Relaxed structures: MgLaPt4Al2

Films of MgLaPt4Al2 with (11-20) faces were cut to different thicknesses. Each has the bulk's composition, and bare surfaces. Indices refer to the conventional cell of the ordered crystal (R-3m). The in-plane lattice was held at the bulk's, and all atoms relaxed.

MgLaPt4Al2 (R-3m), relaxed in PBEsol:
{"group": "R-3m", "cell": {"a": 4.279, "c": 26.551}, "sites": [["Al", "6c", 0, 0, 0.2363], ["La", "3a", 0, 0, 0], ["Mg", "3b", 0, 0, 0.5], ["Pt", "6c", 0, 0, 0.1323], ["Pt", "6c", 0, 0, 0.4035]]}

MgLaPt4Al2 (R-3m), relaxed in r2SCAN+rVV10:
{"group": "R-3m", "cell": {"a": 4.278, "c": 26.762}, "sites": [["Al", "6c", 0, 0, 0.2356], ["La", "3a", 0, 0, 0], ["Mg", "3b", 0, 0, 0.5], ["Pt", "6c", 0, 0, 0.1331], ["Pt", "6c", 0, 0, 0.4043]]}

The (11-20) surface of MgLaPt4Al2 (R-3m), 4.3 Å film, relaxed in r2SCAN:
16
Lattice="9.306 0.026 0 -1.9978 7.1572 0 0 0 15.1396" pbc="T T F"
Mg 4.653 0.013 6.209
Pt 4.79 2.744 6.487
Pt 2.519 4.44 6.487
Pt 7.174 0.762 6.616
Pt 0.134 6.421 6.616
Al 2.413 1.858 6.664
La -0.999 3.579 6.676
Al 4.895 5.326 6.664
La 0 0 8.463
Al 5.894 1.747 8.476
Pt 1.133 2.842 8.524
Pt 6.175 4.341 8.524
Al 1.414 5.436 8.476
Pt 3.518 0.861 8.653
Pt 3.791 6.322 8.653
Mg 3.654 3.592 8.931

The (11-20) surface of MgLaPt4Al2 (R-3m), 4.3 Å film, relaxed in PBEsol:
16
Lattice="9.1885 -0.0002 0 -1.9927 7.1389 0 0 0 15.1396" pbc="T T F"
Mg 4.594 0 6.177
Pt 4.74 2.729 6.52
Pt 2.455 4.41 6.52
Pt 7.096 0.763 6.617
Al 2.352 1.84 6.623
Al 4.844 5.298 6.623
Pt 0.1 6.376 6.617
La -0.996 3.569 6.682
La 0 0 8.458
Al 5.84 1.729 8.516
Pt 1.096 2.807 8.522
Pt 6.099 4.332 8.522
Al 1.356 5.41 8.516
Pt 3.452 0.84 8.619
Pt 3.744 6.298 8.619
Mg 3.598 3.569 8.962

The (11-20) surface of MgLaPt4Al2 (R-3m), 4.3 Å film, relaxed in r2SCAN+rVV10:
16
Lattice="9.2573 0.0198 0 -1.9921 7.1366 0 0 0 15.1396" pbc="T T F"
Mg 4.629 0.01 6.188
Pt 4.769 2.73 6.507
Pt 2.496 4.426 6.507
Pt 7.136 0.762 6.619
Al 2.388 1.852 6.641
Al 4.877 5.304 6.641
Pt 0.129 6.395 6.619
La -0.996 3.568 6.665
La 0 0 8.474
Al 5.873 1.736 8.498
Pt 1.125 2.826 8.521
Pt 6.14 4.33 8.521
Al 1.392 5.42 8.498
Pt 3.492 0.858 8.633
Pt 3.773 6.299 8.633
Mg 3.633 3.578 8.952

The (11-20) surface of MgLaPt4Al2 (R-3m), 6.4 Å film, relaxed in r2SCAN:
24
Lattice="9.306 0.026 0 -1.9978 7.1572 0 0 0 17.2793" pbc="T T F"
Mg 4.653 0.013 6.067
Pt 4.885 2.752 6.536
Pt 2.423 4.432 6.536
Pt 7.066 0.769 6.642
Al 2.397 1.87 6.608
La -0.999 3.579 6.588
Al 4.912 5.314 6.608
Pt 0.243 6.414 6.642
La 0 0 8.64
Pt 3.569 0.913 8.64
Al 6.006 1.782 8.64
Pt 1.092 2.798 8.64
Mg 3.654 3.592 8.64
Pt 6.216 4.385 8.64
Al 1.303 5.401 8.64
Pt 3.739 6.27 8.64
Pt 7.066 0.769 10.637
Pt 0.243 6.414 10.637
Al 2.397 1.87 10.672
Pt 4.885 2.752 10.743
La -0.999 3.579 10.691
Pt 2.423 4.432 10.743
Al 4.912 5.314 10.672
Mg 4.653 0.013 11.212

The (11-20) surface of MgLaPt4Al2 (R-3m), 6.4 Å film, relaxed in PBEsol:
24
Lattice="9.1885 -0.0002 0 -1.9927 7.1389 0 0 0 17.2793" pbc="T T F"
Mg 4.594 0 6.044
Pt 4.831 2.729 6.537
Pt 2.365 4.41 6.537
Pt 7.002 0.761 6.647
Al 2.344 1.849 6.595
La -0.996 3.569 6.598
Al 4.851 5.29 6.595
Pt 0.194 6.377 6.647
La 0 0 8.64
Pt 3.502 0.885 8.64
Al 5.942 1.768 8.64
Pt 1.059 2.776 8.64
Mg 3.598 3.569 8.64
Pt 6.137 4.363 8.64
Al 1.253 5.371 8.64
Pt 3.693 6.254 8.64
Pt 7.002 0.761 10.632
Pt 0.194 6.377 10.632
Al 2.344 1.849 10.684
Pt 4.831 2.729 10.742
La -0.996 3.569 10.681
Pt 2.365 4.41 10.742
Al 4.851 5.29 10.684
Mg 4.594 0 11.235

The (11-20) surface of MgLaPt4Al2 (R-3m), 6.4 Å film, relaxed in r2SCAN+rVV10:
24
Lattice="9.2573 0.0198 0 -1.9921 7.1366 0 0 0 17.2793" pbc="T T F"
Mg 4.629 0.01 6.052
Pt 4.859 2.737 6.54
Pt 2.406 4.419 6.54
Pt 7.034 0.763 6.646
Al 2.376 1.861 6.599
La -0.996 3.568 6.583
Al 4.889 5.295 6.599
Pt 0.231 6.393 6.646
La 0 0 8.64
Pt 3.545 0.906 8.64
Al 5.979 1.775 8.64
Pt 1.086 2.787 8.64
Mg 3.633 3.578 8.64
Pt 6.179 4.37 8.64
Al 1.286 5.381 8.64
Pt 3.72 6.251 8.64
Pt 7.034 0.763 10.633
Pt 0.231 6.393 10.633
Al 2.376 1.861 10.68
Pt 4.859 2.737 10.739
La -0.996 3.568 10.697
Pt 2.406 4.419 10.739
Al 4.889 5.295 10.68
Mg 4.629 0.01 11.228

The (11-20) surface of MgLaPt4Al2 (R-3m), 8.6 Å film, relaxed in r2SCAN:
32
Lattice="9.306 0.026 0 -1.9978 7.1572 0 0 0 19.4189" pbc="T T F"
Mg 4.653 0.013 6.044
Pt 4.896 2.719 6.529
Pt 2.412 4.464 6.529
Pt 7.051 0.75 6.626
Al 2.411 1.899 6.57
La -0.999 3.579 6.625
Al 4.897 5.284 6.57
Pt 0.257 6.434 6.626
La 0 0 8.574
Pt 1.146 2.824 8.633
Mg 3.654 3.592 8.61
Pt 6.162 4.359 8.633
Pt 3.509 0.923 8.654
Al 6.039 1.76 8.656
Al 1.269 5.423 8.656
Pt 3.799 6.26 8.654
Mg 4.653 0.013 10.809
Pt 7.161 0.781 10.786
Al 2.268 1.845 10.763
Pt 4.798 2.681 10.765
La -0.999 3.579 10.845
Pt 2.51 4.502 10.765
Al 5.04 5.339 10.763
Pt 0.147 6.402 10.786
La 0 0 12.793
Al 5.896 1.705 12.849
Pt 1.256 2.855 12.793
Pt 6.052 4.328 12.793
Al 1.412 5.478 12.849
Pt 3.411 0.886 12.889
Pt 3.897 6.297 12.889
Mg 3.654 3.592 13.375

The (11-20) surface of MgLaPt4Al2 (R-3m), 8.6 Å film, relaxed in PBEsol:
32
Lattice="9.1885 -0.0002 0 -1.9927 7.1389 0 0 0 19.4189" pbc="T T F"
Mg 4.594 0 6.012
Pt 4.847 2.697 6.539
Pt 2.349 4.441 6.539
Pt 6.985 0.739 6.637
Al 2.355 1.882 6.56
La -0.996 3.569 6.641
Al 4.841 5.257 6.56
Pt 0.211 6.4 6.637
La 0 0 8.581
Pt 3.449 0.902 8.646
Pt 1.105 2.801 8.636
Mg 3.598 3.569 8.615
Pt 6.091 4.338 8.636
Pt 3.747 6.237 8.646
Al 5.977 1.747 8.666
Al 1.218 5.391 8.666
Mg 4.594 0 10.804
Pt 7.088 0.769 10.783
Al 2.215 1.822 10.753
Pt 4.743 2.668 10.772
La -0.996 3.569 10.838
Pt 2.453 4.471 10.772
Al 4.981 5.317 10.753
Pt 0.108 6.37 10.783
La 0 0 12.778
Pt 1.207 2.831 12.782
Pt 5.988 4.308 12.782
Pt 3.345 0.872 12.88
Al 5.838 1.687 12.859
Al 1.358 5.451 12.859
Pt 3.851 6.267 12.88
Mg 3.598 3.569 13.407

The (11-20) surface of MgLaPt4Al2 (R-3m), 8.6 Å film, relaxed in r2SCAN+rVV10:
32
Lattice="9.2573 0.0198 0 -1.9921 7.1366 0 0 0 19.4189" pbc="T T F"
Mg 4.629 0.01 6.016
Pt 4.871 2.705 6.539
Pt 2.394 4.452 6.539
Pt 7.015 0.742 6.634
Al 2.389 1.892 6.565
La -0.996 3.568 6.622
Al 4.876 5.265 6.565
Pt 0.25 6.414 6.634
La 0 0 8.581
Pt 1.135 2.813 8.635
Mg 3.633 3.578 8.615
Pt 6.13 4.344 8.635
Pt 3.488 0.918 8.652
Al 6.012 1.754 8.663
Al 1.253 5.403 8.663
Pt 3.778 6.239 8.652
Mg 4.629 0.01 10.803
Pt 7.126 0.776 10.784
Al 2.249 1.834 10.756
Pt 4.774 2.671 10.767
La -0.996 3.568 10.838
Pt 2.492 4.486 10.767
Al 5.016 5.322 10.756
Pt 0.139 6.381 10.784
La 0 0 12.797
Pt 1.246 2.846 12.785
Pt 6.019 4.311 12.785
Pt 3.39 0.883 12.88
Al 5.873 1.696 12.854
Al 1.393 5.46 12.854
Pt 3.875 6.273 12.88
Mg 3.633 3.578 13.403

The (11-20) surface of MgLaPt4Al2 (R-3m), 10.7 Å film, relaxed in r2SCAN:
40
Lattice="9.306 0.026 0 -1.9978 7.1572 0 0 0 21.5585" pbc="T T F"
Mg 4.653 0.013 6.081
Pt 4.886 2.717 6.538
Pt 2.423 4.466 6.538
Pt 7.073 0.743 6.606
Al 2.392 1.908 6.573
La -0.999 3.579 6.585
Al 4.916 5.275 6.573
Pt 0.235 6.441 6.606
La 0 0 8.574
Pt 3.511 0.938 8.643
Al 6.05 1.736 8.626
Pt 1.14 2.841 8.629
Mg 3.654 3.592 8.65
Pt 6.168 4.342 8.629
Al 1.259 5.447 8.626
Pt 3.797 6.245 8.643
Mg 4.653 0.013 10.779
Pt 7.115 0.74 10.779
Al 2.226 1.852 10.779
Pt 4.887 2.687 10.779
La -0.999 3.579 10.779
Pt 2.421 4.497 10.779
Al 5.082 5.332 10.779
Pt 0.194 6.443 10.779
Pt 3.511 0.938 12.916
Al 6.05 1.736 12.933
Pt 1.14 2.841 12.93
Mg 3.654 3.592 12.909
Pt 6.168 4.342 12.93
Al 1.259 5.447 12.933
Pt 3.797 6.245 12.916
La 0 0 12.984
Pt 7.073 0.743 14.952
Al 2.392 1.908 14.986
Pt 4.886 2.717 15.021
La -0.999 3.579 14.974
Pt 2.423 4.466 15.021
Al 4.916 5.275 14.986
Pt 0.235 6.441 14.952
Mg 4.653 0.013 15.477

The (11-20) surface of MgLaPt4Al2 (R-3m), 10.7 Å film, relaxed in PBEsol:
40
Lattice="9.1885 -0.0002 0 -1.9927 7.1389 0 0 0 21.5585" pbc="T T F"
Mg 4.594 0 6.046
Pt 4.836 2.694 6.547
Pt 2.36 4.444 6.547
Pt 7.005 0.732 6.619
Al 2.336 1.888 6.566
La -0.996 3.569 6.607
Al 4.86 5.25 6.566
Pt 0.191 6.406 6.619
La 0 0 8.582
Pt 3.445 0.912 8.641
Al 5.989 1.723 8.638
Pt 1.1 2.818 8.636
Pt 6.096 4.321 8.636
Al 1.207 5.416 8.638
Pt 3.751 6.227 8.641
Mg 3.598 3.569 8.65
Mg 4.594 0 10.779
Pt 7.051 0.728 10.779
Al 2.174 1.829 10.779
Pt 4.831 2.67 10.779
La -0.996 3.569 10.779
Pt 2.365 4.468 10.779
Al 5.022 5.31 10.779
Pt 0.145 6.41 10.779
Pt 3.445 0.912 12.917
Al 5.989 1.723 12.921
Pt 1.1 2.818 12.922
Mg 3.598 3.569 12.908
Pt 6.096 4.321 12.922
Al 1.207 5.416 12.921
Pt 3.751 6.227 12.917
La 0 0 12.976
Pt 7.005 0.732 14.94
Pt 0.191 6.406 14.94
Al 2.336 1.888 14.993
Pt 4.836 2.694 15.012
La -0.996 3.569 14.952
Pt 2.36 4.444 15.012
Al 4.86 5.25 14.993
Mg 4.594 0 15.512

The (11-20) surface of MgLaPt4Al2 (R-3m), 10.7 Å film, relaxed in r2SCAN+rVV10:
40
Lattice="9.2573 0.0198 0 -1.9921 7.1366 0 0 0 21.5585" pbc="T T F"
Mg 4.629 0.01 6.056
Pt 4.862 2.703 6.548
Pt 2.403 4.453 6.548
Pt 7.036 0.737 6.617
Al 2.37 1.899 6.571
La -0.996 3.568 6.585
Al 4.895 5.257 6.571
Pt 0.229 6.42 6.617
La 0 0 8.584
Pt 3.489 0.931 8.645
Al 6.023 1.73 8.635
Pt 1.129 2.829 8.635
Pt 6.136 4.327 8.635
Al 1.243 5.427 8.635
Pt 3.777 6.225 8.645
Mg 3.633 3.578 8.652
Mg 4.629 0.01 10.779
Pt 7.083 0.735 10.779
Al 2.21 1.843 10.779
Pt 4.857 2.675 10.779
La -0.996 3.568 10.779
Pt 2.409 4.481 10.779
Al 5.055 5.313 10.779
Pt 0.182 6.422 10.779
Pt 3.489 0.931 12.914
Al 6.023 1.73 12.923
Pt 1.129 2.829 12.923
Mg 3.633 3.578 12.907
Pt 6.136 4.327 12.923
Al 1.243 5.427 12.923
Pt 3.777 6.225 12.914
La 0 0 12.975
Pt 7.036 0.737 14.942
Pt 0.229 6.42 14.942
Al 2.37 1.899 14.988
Pt 4.862 2.703 15.011
La -0.996 3.568 14.974
Pt 2.403 4.453 15.011
Al 4.895 5.257 14.988
Mg 4.629 0.01 15.502
